Relaxed structures: Y5Zn

Films of Y5Zn were cut with (110) or (101) faces. Each has the bulk's composition, and bare surfaces. The in-plane lattice was held at the bulk's, and all atoms relaxed.

Y5Zn (P4/mmm), relaxed in PBEsol (GPAW):
{"group": "P4/mmm", "cell": {"a": 3.518, "c": 13.498}, "sites": [["Y", "1a", 0, 0, 0], ["Y", "2g", 0, 0, 0.3715], ["Y", "2h", 0.5, 0.5, 0.1828], ["Zn", "1d", 0.5, 0.5, 0.5]]}

The (110) surface of Y5Zn (P4/mmm), 10.0 Å film, relaxed in PBEsol (GPAW):
24
Lattice="13.498 0 0 0 4.975 0 0 0 20.463" pbc="T T F"
Y 2.476 0 6.643
Zn 6.749 0 6.584
Y 11.022 0 6.643
Y 0 2.487 6.614
Y 5.054 2.487 6.596
Y 8.444 2.487 6.596
Y 2.484 2.487 8.936
Y 11.014 2.487 8.936
Y 0 0 8.953
Y 4.972 0 8.979
Y 8.526 0 8.979
Zn 6.749 2.487 9.026
Zn 6.749 0 11.437
Y 2.484 0 11.527
Y 11.014 0 11.527
Y 0 2.487 11.51
Y 4.972 2.487 11.484
Y 8.526 2.487 11.484
Y 0 0 13.849
Y 2.476 2.487 13.82
Y 11.022 2.487 13.82
Y 5.054 0 13.867
Y 8.444 0 13.867
Zn 6.749 2.487 13.879

The (101) surface of Y5Zn (P4/mmm), 10.2 Å film, relaxed in PBEsol (GPAW):
18
Lattice="13.9489 0 0 0 3.5179 0 0 0 22.3384" pbc="T T F"
Y 8.367 0 6.76
Y 1.877 1.759 6.794
Y 12.922 0 7.639
Zn 6.229 1.759 7.844
Y 4.006 0 8.947
Y 10.177 1.759 9.048
Y 1.019 1.759 9.908
Y 7.386 0 10.021
Y 12.174 0 11.169
Zn 5.2 1.759 11.169
Y 3.014 0 12.317
Y 9.381 1.759 12.431
Y 0.223 1.759 13.291
Y 6.394 0 13.391
Zn 4.171 1.759 14.494
Y 11.426 0 14.7
Y 8.523 1.759 15.544
Y 2.033 0 15.579
